Relaxed structures: Na2Al2SSe3

In Na2Al2SSe3, one Al atom in 8 was replaced by Cd or Sn. All runs used one cell of 32 atoms, in which the atoms and the lattice relaxed.

Na2Al2SSe3 (C2), relaxed in HSE06:
{"group": "C2", "cell": {"a": 11.482, "b": 6.533, "c": 6.455, "beta": 122.76}, "sites": [["Al", "4c", 0.1219, 0.5178, 0.3777], ["Na", "4c", 0.1155, 0.001, 0.8576], ["S", "2b", 0, 0.6936, 0.5], ["Se", "2a", 0, 0.3292, 0], ["Se", "4c", 0.2499, 0.7671, 0.3095]]}

Na2Al2SSe3 (C2), relaxed in r2SCANh:
{"group": "C2", "cell": {"a": 11.338, "b": 6.549, "c": 6.471, "beta": 123.35}, "sites": [["Al", "4c", 0.122, 0.5176, 0.3776], ["Na", "4c", 0.1144, 0.0013, 0.8568], ["S", "2b", 0, 0.6942, 0.5], ["Se", "2a", 0, 0.3284, 0], ["Se", "4c", 0.2499, 0.767, 0.3087]]}

Sn substituting for Al in Na2Al2SSe3 (C2), 1 in 8, spin-polarized, relaxed in HSE06:
32
Lattice="3.4828 6.4347 -5.4309 3.6555 -6.7178 -5.664 -11.4162 0.1483 0.2072" pbc="T T T"
Na 5.297 -0.202 -10.265
Se 3.249 1.639 -9.24
Se -2.387 -1.624 -9.132
Sn 1.248 -0.085 -9.074
S -5.947 -2.126 -8.136
S -0.557 1.393 -7.951
Al 3.64 -3.403 -7.63
Al 3.525 3.284 -7.516
Al -2.287 0.079 -7.407
Se 1.949 -1.766 -7.148
Se -4.132 1.558 -7.124
Na -0.49 -3.388 -6.456
Na -6.5 0.01 -6.42
Na 0.132 3.136 -5.965
Se -1.944 5.121 -5.636
Se -2.137 -1.196 -5.383
Se -7.696 -4.417 -5.342
Se -7.922 2.24 -5.22
Na -4.105 3.241 -4.795
Na -4.213 -3.257 -4.747
Na 1.749 -0.164 -4.703
Se -6.221 -1.397 -3.877
Se -0.288 1.641 -3.629
Al -2.081 0.097 -3.374
Al -7.761 -3.132 -3.314
Al -7.763 3.448 -3.142
S -3.883 1.292 -2.738
S -9.508 -1.933 -2.52
Al -5.692 0.095 -2.101
Se -1.55 -1.442 -1.633
Se -7.33 1.766 -1.476
Na -9.707 0.123 -0.649

Sn substituting for Al in Na2Al2SSe3 (C2), 1 in 8, spin-polarized, relaxed in PBEsol:
32
Lattice="3.4717 6.362 -5.3754 3.759 -6.8953 -5.8322 -11.0015 0.2521 0.5724" pbc="T T T"
Na 5.365 -0.263 -10.504
Se 3.387 1.426 -9.207
Sn 1.366 -0.292 -9.074
Se -1.907 -1.661 -8.955
S 5.541 -2.426 -8.655
Al 3.831 -3.605 -7.75
S -0.074 1.195 -7.495
Al 3.647 3.106 -7.509
Se 2.11 -2.025 -7.223
Al -1.939 -0.006 -7.173
Se -3.745 1.515 -6.872
Na -0.407 -3.48 -6.453
Na -6.126 -0.09 -6.304
Na 0.264 3.202 -5.644
Se -1.872 5.038 -5.383
Se -1.963 -1.339 -5.189
Se -6.975 -4.451 -5.069
Na 1.598 -0.192 -5.067
Se -7.235 2.206 -4.822
Na -4.065 3.136 -4.538
Na -3.928 -3.476 -4.431
Se -5.765 -1.356 -3.682
Se -0.071 1.501 -3.474
Al -1.91 0.014 -3.227
Al -7.305 -3.08 -3.104
S 1.923 -2.12 -2.982
Al -7.364 3.547 -2.812
S -3.57 1.309 -2.416
Al -5.433 0.147 -1.873
Se -1.347 -1.529 -1.508
Se -6.974 1.871 -1.12
Na -9.444 0.186 -0.561

Sn substituting for Al in Na2Al2SSe3 (C2), 1 in 8, spin-polarized, relaxed in r2SCAN:
32
Lattice="3.4753 6.382 -5.3997 3.734 -6.8321 -5.7766 -11.1956 0.225 0.4241" pbc="T T T"
Na 5.186 -0.368 -10.384
Se 3.331 1.557 -9.225
Sn 1.335 -0.169 -9.11
Se -2.119 -1.701 -9.047
S -5.612 -2.168 -7.959
S -0.35 1.323 -7.834
Al 3.743 -3.511 -7.679
Al 3.589 3.184 -7.484
Al -2.086 0.007 -7.311
Se 2.037 -1.882 -7.217
Se -3.9 1.498 -6.942
Na -0.454 -3.477 -6.542
Na -6.329 -0.001 -6.299
Na 0.331 3.061 -5.86
Se -1.644 5.126 -5.466
Se -1.918 -1.264 -5.288
Se -7.444 -4.451 -5.174
Se -7.707 2.209 -4.978
Na 1.608 -0.308 -4.822
Na -4.066 -3.312 -4.717
Na -3.937 3.318 -4.713
Se -5.98 -1.406 -3.746
Se -0.155 1.607 -3.536
Al -1.963 0.084 -3.317
Al -7.511 -3.14 -3.163
Al -7.559 3.47 -2.924
S -3.728 1.322 -2.675
S -9.214 -1.909 -2.312
Al -5.499 0.106 -1.979
Se -1.41 -1.44 -1.577
Se -7.117 1.775 -1.265
Na -9.677 0.212 -0.57
